Computed properties of ZrNbGa4 (F-43m)

This crystal was derived from ZrNbAl4 (F-43m) by replacing Al by Ga.

The geometry is from r2SCAN (our DFT code, 500 eV cutoff) under symmetry constraints. Values from the hybrid HSE06 (our DFT code), PBEsol (our DFT code) and the machine-learned potential PET-MAD-S 1.6 follow a separate relaxation.

Computing times, on virtual CPUs of a shared AMD EPYC server
Method | k-points | One run
r2SCAN (our DFT code) | 8×8×8 | 24 s on 1 CPU
r2SCAN (VASP) | 8×8×8 | not given
PBEsol (our DFT code) | 8×8×8 | 18 s on 1 CPU
r2SCAN (our DFT code, second run) | 8×8×8 | 22 s on 1 CPU
SCAN+rVV10 (VASP) | 8×8×8 | not given
HSE06 (our DFT code) | 7×7×7 | 39 s on 4 CPUs
PET-MAD-S 1.6 | n/a | under 1 s on 1 CPU
PBEsol+DMFT (w2dynamics) | 8×8×8 | not given
One run is the wall time to compute the 6-atom cell from scratch, at fixed geometry with those k-points, plus any analysis of its bands, orbitals and charges, which differs between methods. DMFT's k-points and times are for primitive cells, which can have fewer atoms, and one run covers its bands and all the iterations of its loop.

HSE06 tends to make a metal's bands too wide and its moments too large, so a GGA is often nearer to measurement. The density of states is a broadened average over interpolated bands, and can be 20% or more from the value at the Fermi level itself.

The crystal is cubic (F-43m). Its primitive cell in POSCAR format:
ZrNbGa4
1.0
-2.5785 -2.5785 3.6465
0 -5.1569 0
2.5785 -2.5785 3.6465
Ga Zr Nb
4 1 1
Direct
0.3749 0.8754 0.3749
0.3749 0.3749 0.8754
0.3749 0.3749 0.3749
0.8754 0.3749 0.3749
0 0 0
0.75 0.75 0.75

Property | r2SCAN | HSE06 | PBEsol | PET-MAD-S 1.6
Formation energy (eV/atom) | −0.373 | −0.382 | −0.373 | −0.380
Volume per atom (Å³) | 16.16 | 16.20 | 15.90 | 16.05
Bulk modulus (GPa) | n/a | 137 | 137 | 129
Density of states within 0.4 eV of E_F (states/eV per atom) | 0.34 | 0.32 | 0.36 | n/a
Shear modulus (GPa) | n/a | n/a | 73 | 71
Debye temperature from elasticity (K) | n/a | n/a | 397 | 392

It has no band gap in r2SCAN, and the states at the Fermi level are mainly Zr d and Nb d. It has none in HSE06 either. Dynamical mean-field theory (PBEsol+DMFT in w2dynamics; U = 3 eV and J = 0.48 eV on Nb d) describes the paramagnet at 600 K. Such results depend on U and J. The paramagnet is a Fermi liquid. It has a mass enhancement of 1.0 and no large unscreened d moment.

At 0 K, r2SCAN finds no imaginary vibration at the zone centre.